Relaxed structures: TbMn2Si2

In TbMn2Si2, a fraction x of the Mn atoms was replaced by Co. Every composition used one cell of 10 atoms with 4 of these sites, and the atoms and the lattice relaxed.

TbMnCoSi2 (I-4m2), spin-polarized, relaxed in PBEsol:
{"group": "I-4m2", "cell": {"a": 3.877, "c": 9.685}, "sites": [["Co", "2d", 0, 0.5, 0.75], ["Mn", "2c", 0, 0.5, 0.25], ["Si", "4e", 0, 0, 0.373], ["Tb", "2a", 0, 0, 0]]}

TbCo2Si2 (I4/mmm), spin-polarized, relaxed in PBEsol:
{"group": "I4/mmm", "cell": {"a": 3.825, "c": 9.643}, "sites": [["Co", "4d", 0, 0.5, 0.25], ["Si", "4e", 0, 0, 0.3722], ["Tb", "2a", 0, 0, 0]]}

TbCo2Si2 (I4/mmm), spin-polarized, relaxed in HSE06:
{"group": "I4/mmm", "cell": {"a": 3.854, "c": 9.675}, "sites": [["Co", "4d", 0, 0.5, 0.25], ["Si", "4e", 0, 0, 0.3684], ["Tb", "2a", 0, 0, 0]]}
